Relaxed structures: W2AlSi3

In W2AlSi3, one Si atom in 12 (next to 4 Al, 1 Si and 5 W) was replaced by Ge or Sn. All runs used one cell of 24 atoms, in which the atoms and the lattice relaxed.

W2AlSi3 (P4mm), relaxed in PBE (GPAW):
{"group": "P4mm", "cell": {"a": 3.233, "c": 8.101}, "sites": [["Al", "1b", 0.5, 0.5, 0.8318], ["Si", "1a", 0, 0, 0.333], ["Si", "1a", 0, 0, 0.6636], ["Si", "1b", 0.5, 0.5, 0.1643], ["W", "1a", 0, 0, 0.012], ["W", "1b", 0.5, 0.5, 0.4953]]}

Ge substituting for Si (next to 4 Al, 1 Si and 5 W) in W2AlSi3 (P4mm), 1 in 12, relaxed in PBE (GPAW):
{"group": "I4mm", "cell": {"a": 6.48, "c": 16.248}, "sites": [["Al", "8c", 0.2469, 0.2469, 0.5835], ["Ge", "2a", 0, 0, 0.166], ["Si", "2a", 0, 0, 0.334], ["Si", "2a", 0, 0, 0.6692], ["Si", "2a", 0, 0, 0.834], ["Si", "4b", 0, 0.5, 0.1687], ["Si", "4b", 0, 0.5, 0.3336], ["Si", "8c", 0.2499, 0.2499, 0.9179], ["W", "2a", 0, 0, 0.4932], ["W", "2a", 0, 0, 0.9934], ["W", "4b", 0, 0.5, 0.494], ["W", "8c", 0.2484, 0.2484, 0.753]]}

Sn substituting for Si (next to 4 Al, 1 Si and 5 W) in W2AlSi3 (P4mm), 1 in 12, relaxed in PBE (GPAW):
{"group": "I4mm", "cell": {"a": 6.516, "c": 16.379}, "sites": [["Al", "8c", 0.2402, 0.2402, 0.5818], ["Si", "2a", 0, 0, 0.3345], ["Si", "2a", 0, 0, 0.6715], ["Si", "2a", 0, 0, 0.8351], ["Si", "4b", 0, 0.5, 0.1696], ["Si", "4b", 0, 0.5, 0.3342], ["Si", "8c", 0.2493, 0.2493, 0.9177], ["Sn", "2a", 0, 0, 0.1636], ["W", "2a", 0, 0, 0.4911], ["W", "2a", 0, 0, 0.9922], ["W", "4b", 0, 0.5, 0.4936], ["W", "8c", 0.2445, 0.2445, 0.7547]]}
